Relaxed structures: Cd3PbTe4

In Cd3PbTe4, every Cd atom was replaced by Zn or Hg. Each began in the structure of Cd3PbTe4, and the atoms and the lattice relaxed within its symmetry.

Cd3PbTe4 (P-43m), relaxed in PBEsol (Quantum ESPRESSO):
{"group": "P-43m", "cell": {"a": 6.682}, "sites": [["Cd", "3c", 0, 0.5, 0.5], ["Pb", "1a", 0, 0, 0], ["Te", "4e", 0.2658, 0.2658, 0.2658]]}

Cd3PbTe4 (P-43m), relaxed in PBEsol+D3(BJ) (VASP):
{"group": "P-43m", "cell": {"a": 6.605}, "sites": [["Cd", "3c", 0, 0.5, 0.5], ["Pb", "1a", 0, 0, 0], ["Te", "4e", 0.2671, 0.2671, 0.2671]]}

Cd3PbTe4 (P-43m), relaxed in r2SCAN (VASP):
{"group": "P-43m", "cell": {"a": 6.746}, "sites": [["Cd", "3c", 0, 0.5, 0.5], ["Pb", "1a", 0, 0, 0], ["Te", "4e", 0.2659, 0.2659, 0.2659]]}

Cd3PbTe4 (P-43m), relaxed in HSE06 (VASP):
{"group": "P-43m", "cell": {"a": 6.749}, "sites": [["Cd", "3c", 0, 0.5, 0.5], ["Pb", "1a", 0, 0, 0], ["Te", "4e", 0.2657, 0.2657, 0.2657]]}

Cd3PbTe4 (P-43m), relaxed in WC (SIESTA):
{"group": "P-43m", "cell": {"a": 6.657}, "sites": [["Cd", "3c", 0, 0.5, 0.5], ["Pb", "1a", 0, 0, 0], ["Te", "4e", 0.2675, 0.2675, 0.2675]]}

Zn3PbTe4 (P-43m), relaxed in WC (SIESTA):
{"group": "P-43m", "cell": {"a": 6.353}, "sites": [["Pb", "1a", 0, 0, 0], ["Te", "4e", 0.2762, 0.2762, 0.2762], ["Zn", "3c", 0, 0.5, 0.5]]}

Hg3PbTe4 (P-43m), relaxed in PBEsol+D3(BJ) (VASP):
{"group": "P-43m", "cell": {"a": 6.618}, "sites": [["Hg", "3c", 0, 0.5, 0.5], ["Pb", "1a", 0, 0, 0], ["Te", "4e", 0.2661, 0.2661, 0.2661]]}

Hg3PbTe4 (P-43m), relaxed in HSE06 (VASP):
{"group": "P-43m", "cell": {"a": 6.757}, "sites": [["Hg", "3c", 0, 0.5, 0.5], ["Pb", "1a", 0, 0, 0], ["Te", "4e", 0.2654, 0.2654, 0.2654]]}

Hg3PbTe4 (P-43m), relaxed in WC (SIESTA):
{"group": "P-43m", "cell": {"a": 6.642}, "sites": [["Hg", "3c", 0, 0.5, 0.5], ["Pb", "1a", 0, 0, 0], ["Te", "4e", 0.2669, 0.2669, 0.2669]]}

Zn3PbTe4 (P-43m), held on the lattice of Cd3PbTe4, relaxed in PBEsol (Quantum ESPRESSO):
{"group": "P-43m", "cell": {"a": 6.682}, "sites": [["Pb", "1a", 0, 0, 0], ["Te", "4e", 0.273, 0.273, 0.273], ["Zn", "3c", 0, 0.5, 0.5]]}

Zn3PbTe4 (P-43m), held on the lattice of Cd3PbTe4, relaxed in r2SCAN (VASP):
{"group": "P-43m", "cell": {"a": 6.746}, "sites": [["Pb", "1a", 0, 0, 0], ["Te", "4e", 0.2727, 0.2727, 0.2727], ["Zn", "3c", 0, 0.5, 0.5]]}

Zn3PbTe4 (P-43m), held on the lattice of Cd3PbTe4, relaxed in HSE06 (VASP):
{"group": "P-43m", "cell": {"a": 6.749}, "sites": [["Pb", "1a", 0, 0, 0], ["Te", "4e", 0.2721, 0.2721, 0.2721], ["Zn", "3c", 0, 0.5, 0.5]]}

Zn3PbTe4 (P-43m), held on the lattice of Cd3PbTe4, relaxed in WC (SIESTA):
{"group": "P-43m", "cell": {"a": 6.657}, "sites": [["Pb", "1a", 0, 0, 0], ["Te", "4e", 0.2746, 0.2746, 0.2746], ["Zn", "3c", 0, 0.5, 0.5]]}
